Relaxed structures: FeWO4

Biaxial strain was applied to FeWO4 in the (001) plane. Positive strain is tensile. The atoms and the rest of the lattice relaxed, so that the only stress is the imposed one.

FeWO4 (P2/c), spin-polarized, relaxed in r2SCAN (VASP):
{"group": "P2/c", "cell": {"a": 4.679, "b": 5.686, "c": 4.958, "beta": 90.2}, "sites": [["Fe", "2e", 0, 0.3424, 0.75], ["O", "4g", 0.2414, 0.3753, 0.3985], ["O", "4g", 0.2812, 0.1105, 0.9285], ["W", "2f", 0.5, 0.1759, 0.25]]}

FeWO4 (P2/c), spin-polarized, relaxed in optB88-vdW (SIESTA):
{"group": "P2/c", "cell": {"a": 4.671, "b": 5.73, "c": 4.976, "beta": 90.33}, "sites": [["Fe", "2e", 0, 0.3388, 0.75], ["O", "4g", 0.2416, 0.3774, 0.4012], ["O", "4g", 0.2784, 0.109, 0.9284], ["W", "2f", 0.5, 0.1773, 0.25]]}

FeWO4 (P2/c), +0.75% biaxial strain in the (001) plane, spin-polarized, relaxed in r2SCAN (VASP):
{"group": "P2/c", "cell": {"a": 4.713, "b": 5.729, "c": 4.931, "beta": 90.35}, "sites": [["Fe", "2e", 0, 0.3427, 0.75], ["O", "4g", 0.2422, 0.3743, 0.3979], ["O", "4g", 0.2824, 0.1101, 0.9276], ["W", "2f", 0.5, 0.1767, 0.25]]}

FeWO4 (P2/c), +0.75% biaxial strain in the (001) plane, spin-polarized, relaxed in PBEsol (VASP):
{"group": "P2/c", "cell": {"a": 4.68, "b": 5.701, "c": 4.901, "beta": 90.56}, "sites": [["Fe", "2e", 0, 0.3485, 0.75], ["O", "4g", 0.2415, 0.3737, 0.401], ["O", "4g", 0.2795, 0.1115, 0.924], ["W", "2f", 0.5, 0.1736, 0.25]]}

FeWO4 (P2/c), +0.75% biaxial strain in the (001) plane, spin-polarized, relaxed in optB88-vdW (SIESTA):
{"group": "P2/c", "cell": {"a": 4.705, "b": 5.774, "c": 4.946, "beta": 90.49}, "sites": [["Fe", "2e", 0, 0.3387, 0.75], ["O", "4g", 0.2422, 0.3765, 0.4007], ["O", "4g", 0.2796, 0.1086, 0.9275], ["W", "2f", 0.5, 0.1783, 0.25]]}

FeWO4 (P2/c), +1.5% biaxial strain in the (001) plane, spin-polarized, relaxed in r2SCAN (VASP):
{"group": "P2/c", "cell": {"a": 4.748, "b": 5.772, "c": 4.904, "beta": 90.52}, "sites": [["Fe", "2e", 0, 0.3432, 0.75], ["O", "4g", 0.2432, 0.3731, 0.3976], ["O", "4g", 0.2837, 0.1098, 0.9268], ["W", "2f", 0.5, 0.1774, 0.25]]}

FeWO4 (P2/c), +1.5% biaxial strain in the (001) plane, spin-polarized, relaxed in PBEsol (VASP):
{"group": "P2/c", "cell": {"a": 4.715, "b": 5.744, "c": 4.873, "beta": 90.7}, "sites": [["Fe", "2e", 0, 0.349, 0.75], ["O", "4g", 0.2423, 0.3728, 0.4006], ["O", "4g", 0.2808, 0.1109, 0.9232], ["W", "2f", 0.5, 0.1745, 0.25]]}

FeWO4 (P2/c), +1.5% biaxial strain in the (001) plane, spin-polarized, relaxed in optB88-vdW (SIESTA):
{"group": "P2/c", "cell": {"a": 4.74, "b": 5.817, "c": 4.92, "beta": 90.53}, "sites": [["Fe", "2e", 0, 0.3384, 0.75], ["O", "4g", 0.2429, 0.3755, 0.4006], ["O", "4g", 0.2809, 0.108, 0.927], ["W", "2f", 0.5, 0.179, 0.25]]}

FeWO4 (P2/c), +2.25% biaxial strain in the (001) plane, spin-polarized, relaxed in r2SCAN (VASP):
{"group": "P2/c", "cell": {"a": 4.783, "b": 5.814, "c": 4.877, "beta": 90.69}, "sites": [["Fe", "2e", 0, 0.344, 0.75], ["O", "4g", 0.2442, 0.372, 0.3973], ["O", "4g", 0.2849, 0.1094, 0.926], ["W", "2f", 0.5, 0.1781, 0.25]]}

FeWO4 (P2/c), +2.25% biaxial strain in the (001) plane, spin-polarized, relaxed in PBEsol (VASP):
{"group": "P2/c", "cell": {"a": 4.75, "b": 5.786, "c": 4.845, "beta": 90.82}, "sites": [["Fe", "2e", 0, 0.3496, 0.75], ["O", "4g", 0.2432, 0.3719, 0.4003], ["O", "4g", 0.282, 0.1103, 0.9225], ["W", "2f", 0.5, 0.1753, 0.25]]}

FeWO4 (P2/c), +2.25% biaxial strain in the (001) plane, spin-polarized, relaxed in optB88-vdW (SIESTA):
{"group": "P2/c", "cell": {"a": 4.775, "b": 5.86, "c": 4.886, "beta": 90.65}, "sites": [["Fe", "2e", 0, 0.3381, 0.75], ["O", "4g", 0.2436, 0.3746, 0.4002], ["O", "4g", 0.282, 0.1076, 0.9262], ["W", "2f", 0.5, 0.18, 0.25]]}

FeWO4 (P2/c), +2.25% biaxial strain in the (001) plane, other dimensions held, spin-polarized, relaxed in r2SCAN (VASP):
{"group": "P2/c", "cell": {"a": 4.784, "b": 5.814, "c": 4.958, "beta": 90.2}, "sites": [["Fe", "2e", 0, 0.345, 0.75], ["O", "4g", 0.2436, 0.3705, 0.396], ["O", "4g", 0.2866, 0.1106, 0.929], ["W", "2f", 0.5, 0.176, 0.25]]}

FeWO4 (P2/c), +2.25% biaxial strain in the (001) plane, other dimensions held, spin-polarized, relaxed in PBEsol (VASP):
{"group": "P2/c", "cell": {"a": 4.751, "b": 5.786, "c": 4.93, "beta": 90.42}, "sites": [["Fe", "2e", 0, 0.351, 0.75], ["O", "4g", 0.2425, 0.3701, 0.3986], ["O", "4g", 0.2841, 0.1119, 0.9255], ["W", "2f", 0.5, 0.1731, 0.25]]}

FeWO4 (P2/c), +2.25% biaxial strain in the (001) plane, other dimensions held, spin-polarized, relaxed in optB88-vdW (SIESTA):
{"group": "P2/c", "cell": {"a": 4.776, "b": 5.86, "c": 4.976, "beta": 90.33}, "sites": [["Fe", "2e", 0, 0.3387, 0.75], ["O", "4g", 0.2431, 0.3729, 0.3979], ["O", "4g", 0.2837, 0.1093, 0.9288], ["W", "2f", 0.5, 0.1779, 0.25]]}
